Relaxed structures: TiSnS2Se2

Films of TiSnS2Se2 with (110) faces were cut to different thicknesses. Each has the bulk's composition, and bare surfaces. Indices refer to the conventional cell of the ordered crystal (Imm2). The in-plane lattice was held at the bulk's, and all atoms relaxed.

TiSnS2Se2 (Imm2), relaxed in r2SCAN:
{"group": "Imm2", "cell": {"a": 7.154, "b": 7.537, "c": 10.559}, "sites": [["S", "4c", 0.248, 0, 0.3881], ["S", "4d", 0, 0.2257, 0.6269], ["Se", "4c", 0.2387, 0, 0.8717], ["Se", "4d", 0, 0.2602, 0.1194], ["Sn", "4d", 0, 0.2472, 0.3745], ["Ti", "4c", 0.2391, 0, 0.6194]]}

TiSnS2Se2 (Imm2), relaxed in PBEsol:
{"group": "Imm2", "cell": {"a": 6.879, "b": 7.555, "c": 10.536}, "sites": [["S", "4c", 0.2404, 0.5, 0.8895], ["S", "4d", 0, 0.2284, 0.6282], ["Se", "4c", 0.2234, 0, 0.8675], ["Se", "4d", 0, 0.2563, 0.1206], ["Sn", "4d", 0, 0.2473, 0.3785], ["Ti", "4c", 0.2427, 0, 0.6157]]}

The (110) surface of TiSnS2Se2 (Imm2), 5.1 Å film, relaxed in r2SCAN:
12
Lattice="7.4065 0.0528 0 -0.1727 7.4047 0 0 0 15.641" pbc="T T F"
Se 5.762 3.706 5.707
S 5.31 7.135 6.352
S 1.28 7.191 6.567
Sn 7.175 1.778 6.823
Se 1.717 3.88 6.849
Ti 7.011 5.438 6.771
Se 2.731 4.926 8.791
Sn 4.826 6.939 8.818
Ti 1.162 6.991 8.87
S 6.815 5.314 9.074
S 6.993 1.288 9.289
Se 3.029 0.888 9.934

The (110) surface of TiSnS2Se2 (Imm2), 5.1 Å film, relaxed in PBEsol:
12
Lattice="7.3382 -0.0007 0 -0.2241 7.3348 0 0 0 15.641" pbc="T T F"
Se 5.663 3.616 5.715
S 5.208 6.999 6.347
S 1.235 7.112 6.562
Sn 7.113 1.712 6.823
Se 1.663 3.856 6.836
Ti 6.894 5.34 6.788
Se 2.645 4.868 8.805
Sn 4.73 6.821 8.818
Ti 1.097 6.93 8.853
S 6.716 5.196 9.079
S 6.95 1.229 9.294
Se 3.007 0.878 9.926

The (110) surface of TiSnS2Se2 (Imm2), 10.2 Å film, relaxed in r2SCAN:
24
Lattice="7.4065 0.0528 0 -0.1727 7.4047 0 0 0 20.7279" pbc="T T F"
Se 1.101 3.209 6.076
Se 4.933 3.768 6.332
S 5.294 7.02 6.404
S 1.284 6.701 6.611
Sn 6.546 1.859 6.797
Ti 7.004 5.152 6.794
Ti 1.306 6.947 8.889
Se 3.073 4.994 9.019
Sn 4.951 6.881 9.042
Se 3.188 1.353 9.11
S 6.976 5.171 9.067
S 7.019 1.249 9.154
S 1.394 3.033 11.574
Se 1.174 6.859 11.617
S 4.879 3.009 11.661
Sn 3.109 4.982 11.686
Se 4.938 6.916 11.709
Ti 3.104 1.219 11.839
Ti 4.899 2.983 13.934
Sn 0.771 3.488 13.931
S 3.35 1.248 14.117
S 2.98 4.635 14.324
Se 6.219 5.094 14.396
Se 6.834 1.537 14.651

The (110) surface of TiSnS2Se2 (Imm2), 10.2 Å film, relaxed in PBEsol:
24
Lattice="7.3382 -0.0007 0 -0.2241 7.3348 0 0 0 20.7279" pbc="T T F"
Se 1.104 3.223 6.126
Se 4.846 3.734 6.432
S 5.215 6.879 6.45
S 1.213 6.706 6.66
Sn 6.49 1.814 6.873
Ti 6.933 5.073 6.863
Ti 1.246 6.902 8.942
Se 2.975 4.9 8.997
Se 3.178 1.346 9.12
S 6.908 5.049 9.124
Sn 4.876 6.745 9.066
S 6.98 1.2 9.227
S 1.348 2.959 11.501
S 4.837 2.914 11.604
Se 1.086 6.756 11.608
Sn 3.08 4.893 11.662
Se 4.866 6.85 11.731
Ti 3.037 1.181 11.786
Ti 4.814 2.888 13.865
Sn 0.719 3.431 13.855
S 3.231 1.221 14.068
S 2.955 4.55 14.278
Se 6.088 5.015 14.296
Se 6.71 1.436 14.602

The (110) surface of TiSnS2Se2 (Imm2), 15.3 Å film, relaxed in r2SCAN:
36
Lattice="7.4065 0.0528 0 -0.1727 7.4047 0 0 0 25.8149" pbc="T T F"
Se 1.002 3.141 6.034
Se 4.84 3.716 6.275
S 5.205 6.948 6.356
S 1.201 6.631 6.563
Sn 6.438 1.798 6.746
Ti 6.922 5.095 6.754
Ti 1.22 6.908 8.85
Se 3.111 1.3 9.028
Se 2.972 4.918 8.985
S 6.884 5.109 9.026
Sn 4.864 6.804 8.993
S 6.915 1.189 9.105
Se 1.073 6.83 11.526
S 1.293 2.943 11.61
Ti 3.04 1.218 11.746
S 4.79 2.944 11.729
Sn 2.951 4.922 11.656
Se 4.799 6.837 11.662
S 3.083 1.185 14.086
Ti 4.756 2.987 14.068
Se 6.599 1.11 14.153
Sn 1.051 2.963 14.159
S 2.978 4.68 14.205
Se 6.493 4.835 14.289
S 4.73 6.519 16.71
Sn 6.634 1.046 16.822
Se 1.055 2.942 16.83
Se 4.676 2.914 16.787
S 0.81 6.43 16.789
Ti 6.42 4.685 16.965
Ti 0.826 6.393 19.061
Sn 4.106 6.977 19.068
S 6.695 4.713 19.252
S 6.5 0.701 19.459
Se 2.313 1.111 19.54
Se 2.772 4.965 19.781

The (110) surface of TiSnS2Se2 (Imm2), 15.3 Å film, relaxed in PBEsol:
36
Lattice="7.3382 -0.0007 0 -0.2241 7.3348 0 0 0 25.8149" pbc="T T F"
Se 1.013 3.169 6.108
Se 4.768 3.711 6.427
S 5.151 6.821 6.441
S 1.16 6.658 6.648
Sn 6.392 1.775 6.866
Ti 6.88 5.04 6.865
Ti 1.189 6.893 8.939
Se 2.886 4.84 9.014
Se 3.139 1.31 9.078
S 6.849 5.007 9.125
Sn 4.814 6.674 9.056
S 6.899 1.157 9.217
S 1.262 2.886 11.587
Se 0.991 6.784 11.565
Ti 3.033 1.218 11.745
S 4.758 2.897 11.744
Sn 2.883 4.881 11.684
Se 4.738 6.776 11.721
Se 6.493 1.019 14.094
S 3.033 1.118 14.071
Sn 0.992 2.932 14.131
Ti 4.658 2.894 14.07
S 2.937 4.613 14.228
Se 6.37 4.764 14.25
S 4.613 6.366 16.598
Se 4.569 2.784 16.737
S 0.763 6.299 16.69
Sn 6.597 0.946 16.759
Se 1.033 2.93 16.801
Ti 6.267 4.563 16.875
Ti 0.731 6.267 18.949
Sn 3.979 6.854 18.949
S 6.502 4.599 19.167
S 6.46 0.605 19.374
Se 2.219 1.083 19.388
Se 2.646 4.853 19.707
